Relaxed structures: Sc2Ga5Al

One point defect at a time was put into Sc2Ga5Al: Ga-on-Al antisite; Sc vacancy; Al interstitial. The perfect cell has 32 atoms. Its lattice was held, and the atoms relaxed.

Sc2Ga5Al (Pbam), relaxed in r2SCAN:
{"group": "Pbam", "cell": {"a": 5.757, "b": 11.444, "c": 4.09}, "sites": [["Al", "2d", 0, 0.5, 0.5], ["Ga", "2b", 0, 0, 0.5], ["Ga", "4g", 0.2423, 0.3774, 0], ["Ga", "4h", 0.0048, 0.7473, 0.5], ["Sc", "4g", 0.2417, 0.1272, 0]]}

Sc2Ga5Al (Pbam), relaxed in PBEsol:
{"group": "Pbam", "cell": {"a": 5.722, "b": 11.377, "c": 4.067}, "sites": [["Al", "2d", 0, 0.5, 0.5], ["Ga", "2b", 0, 0, 0.5], ["Ga", "4g", 0.2431, 0.3771, 0], ["Ga", "4h", 0.0054, 0.748, 0.5], ["Sc", "4g", 0.2422, 0.1271, 0]]}

A neutral Ga-on-Al antisite in Sc2Ga5Al (Pbam), 32-atom cell, relaxed in r2SCAN:
{"group": "C2/m", "cell": {"a": 11.515, "b": 8.18, "c": 11.444, "beta": 90.0}, "sites": [["Al", "2d", 0, 0.5, 0.5], ["Al", "4i", 0.25, 0.5, 0.0005], ["Ga", "2a", 0, 0, 0], ["Ga", "2b", 0, 0.5, 0], ["Ga", "2c", 0, 0, 0.5], ["Ga", "4i", 0.0019, 0, 0.7493], ["Ga", "4i", 0.0026, 0.5, 0.7473], ["Ga", "4i", 0.248, 0.5, 0.501], ["Ga", "4i", 0.2482, 0.5, 0.2476], ["Ga", "4i", 0.2487, 0, 0.2476], ["Ga", "8j", 0.1227, 0.2525, 0.3764], ["Ga", "8j", 0.1285, 0.2509, 0.8774], ["Sc", "8j", 0.1213, 0.2497, 0.1272], ["Sc", "8j", 0.1276, 0.2475, 0.6262]]}

A neutral Ga-on-Al antisite in Sc2Ga5Al (Pbam), 32-atom cell, relaxed in PBEsol:
{"group": "C2/m", "cell": {"a": 11.444, "b": 8.134, "c": 11.377, "beta": 90.0}, "sites": [["Al", "2d", 0, 0.5, 0.5], ["Al", "4i", 0.25, 0, 0.9996], ["Ga", "2a", 0, 0, 0], ["Ga", "2b", 0, 0.5, 0], ["Ga", "2c", 0, 0, 0.5], ["Ga", "4i", 0.002, 0, 0.7494], ["Ga", "4i", 0.0028, 0.5, 0.7479], ["Ga", "4i", 0.248, 0.5, 0.2484], ["Ga", "4i", 0.2484, 0, 0.2482], ["Ga", "4i", 0.2485, 0.5, 0.501], ["Ga", "8j", 0.1229, 0.2517, 0.3762], ["Ga", "8j", 0.1282, 0.2508, 0.877], ["Sc", "8j", 0.1215, 0.2498, 0.1271], ["Sc", "8j", 0.1274, 0.2477, 0.6261]]}

A neutral Sc vacancy in Sc2Ga5Al (Pbam), 32-atom cell, relaxed in r2SCAN:
31
Lattice="-5.7574 0 -4.09 5.7574 0 -4.09 0 -11.4441 0" pbc="T T T"
Ga 0.05 -11.379 -6.217
Ga 0.021 -8.619 -6.218
Al -2.917 -11.39 -6.07
Ga -2.873 -5.74 -6.124
Al 0.01 -5.746 -6.148
Ga 0.023 -2.881 -6.146
Ga -2.857 -2.812 -6.123
Ga -2.968 -8.666 -6.04
Ga -1.566 -10.038 -4.09
Sc 1.395 -9.982 -4.09
Ga 4.355 -10.031 -4.09
Ga -4.358 -7.24 -4.09
Sc -1.464 -7.181 -4.09
Ga 1.395 -7.153 -4.09
Sc 4.259 -7.183 -4.09
Sc -4.269 -4.266 -4.09
Ga -1.396 -4.321 -4.09
Sc 1.484 -4.264 -4.09
Ga 4.365 -4.324 -4.09
Sc -1.386 -1.451 -4.09
Sc 4.346 -1.453 -4.09
Ga 1.483 -1.367 -4.09
Ga -4.287 -1.28 -4.09
Al -2.917 -11.39 -2.11
Ga -2.968 -8.666 -2.14
Ga -2.873 -5.74 -2.056
Ga -2.857 -2.812 -2.057
Ga 0.05 -11.379 -1.963
Ga 0.021 -8.619 -1.962
Al 0.01 -5.746 -2.032
Ga 0.023 -2.881 -2.034

A neutral Sc vacancy in Sc2Ga5Al (Pbam), 32-atom cell, relaxed in PBEsol:
31
Lattice="-5.7222 0 -4.067 5.7222 0 -4.067 0 -11.3767 0" pbc="T T T"
Ga 0.045 -11.317 -6.176
Ga 0.012 -8.572 -6.176
Ga -2.857 -5.705 -6.09
Al 0.01 -5.711 -6.112
Ga 0.028 -2.855 -6.111
Ga -2.836 -2.805 -6.089
Al -2.896 -11.324 -6.037
Ga -2.946 -8.605 -6.013
Ga -1.542 -9.975 -4.067
Ga 4.326 -9.97 -4.067
Sc 1.389 -9.926 -4.067
Ga -4.329 -7.198 -4.067
Sc -1.456 -7.134 -4.067
Ga 1.392 -7.114 -4.067
Sc 4.237 -7.137 -4.067
Ga -1.39 -4.291 -4.067
Ga 4.333 -4.294 -4.067
Sc -4.246 -4.243 -4.067
Sc 1.472 -4.241 -4.067
Sc -1.382 -1.444 -4.067
Ga 1.469 -1.365 -4.067
Sc 4.318 -1.445 -4.067
Ga -4.264 -1.284 -4.067
Al -2.896 -11.324 -2.097
Ga -2.946 -8.605 -2.121
Ga 0.045 -11.317 -1.958
Ga 0.012 -8.572 -1.958
Ga -2.857 -5.705 -2.044
Al 0.01 -5.711 -2.022
Ga 0.028 -2.855 -2.023
Ga -2.836 -2.805 -2.045

A neutral Al interstitial in Sc2Ga5Al (Pbam), 32-atom cell, relaxed in r2SCAN:
33
Lattice="-5.7574 0 -4.09 5.7574 0 -4.09 0 -11.4441 0" pbc="T T T"
Ga -0.371 -8.735 -6.135
Al 1.626 -7.2 -6.135
Al -0.337 -5.535 -6.135
Ga 0.033 -2.821 -6.135
Ga 0 -0.059 -6.135
Ga -4.425 -7.124 -4.528
Sc 1.399 -9.952 -4.218
Sc 4.16 -7.173 -4.165
Sc 1.478 -4.288 -4.204
Ga -1.474 -10.124 -4.148
Ga -1.39 -4.241 -4.1
Ga 4.368 -4.241 -4.08
Sc -1.376 -1.457 -4.101
Sc 4.382 -1.457 -4.079
Ga -4.263 -1.396 -4.111
Ga 1.494 -1.396 -4.069
Ga 4.283 -10.124 -4.032
Sc -4.358 -9.952 -3.962
Sc -1.597 -7.173 -4.015
Sc -4.279 -4.288 -3.976
Ga 1.333 -7.124 -3.652
Ga 0.029 -11.411 -2.045
Al 2.835 -11.437 -2.045
Ga -2.503 -9.005 -2.045
Ga 0.001 -8.661 -2.045
Ga 2.8 -8.69 -2.045
Al 0.017 -5.593 -2.045
Ga 2.822 -5.633 -2.045
Ga -2.518 -5.351 -2.045
Ga 0.076 -2.895 -2.045
Ga -2.824 -2.766 -2.045
Ga 2.877 -2.849 -2.045
Al -2.862 -0.108 -2.045

A neutral Al interstitial in Sc2Ga5Al (Pbam), 32-atom cell, relaxed in PBEsol:
33
Lattice="-5.7222 0 -4.067 5.7222 0 -4.067 0 -11.3767 0" pbc="T T T"
Ga -0.357 -8.659 -6.101
Al 1.662 -7.183 -6.101
Al -0.308 -5.537 -6.101
Ga -2.858 -2.831 -6.101
Ga 0.037 -2.804 -6.101
Ga 0.005 -0.058 -6.101
Ga -4.416 -7.075 -4.484
Sc 1.397 -9.891 -4.192
Sc 4.118 -7.131 -4.155
Sc 1.466 -4.255 -4.167
Ga -1.456 -10.064 -4.137
Ga -1.387 -4.213 -4.093
Ga -4.244 -1.389 -4.091
Sc -1.371 -1.448 -4.077
Sc 4.351 -1.448 -4.057
Ga 4.266 -10.064 -3.997
Sc -1.605 -7.131 -3.979
Sc -4.256 -4.255 -3.967
Ga 4.335 -4.213 -4.041
Ga 1.478 -1.389 -4.043
Sc -4.325 -9.891 -3.942
Ga 1.307 -7.075 -3.65
Al 2.82 -11.372 -2.034
Ga 0.024 -11.348 -2.034
Ga -2.471 -8.98 -2.034
Ga 0.01 -8.615 -2.034
Ga 2.783 -8.625 -2.034
Al 0.008 -5.551 -2.034
Ga 2.811 -5.606 -2.034
Ga -2.519 -5.305 -2.034
Ga 0.07 -2.861 -2.034
Ga -2.816 -2.75 -2.034
Al -2.858 -0.12 -2.034
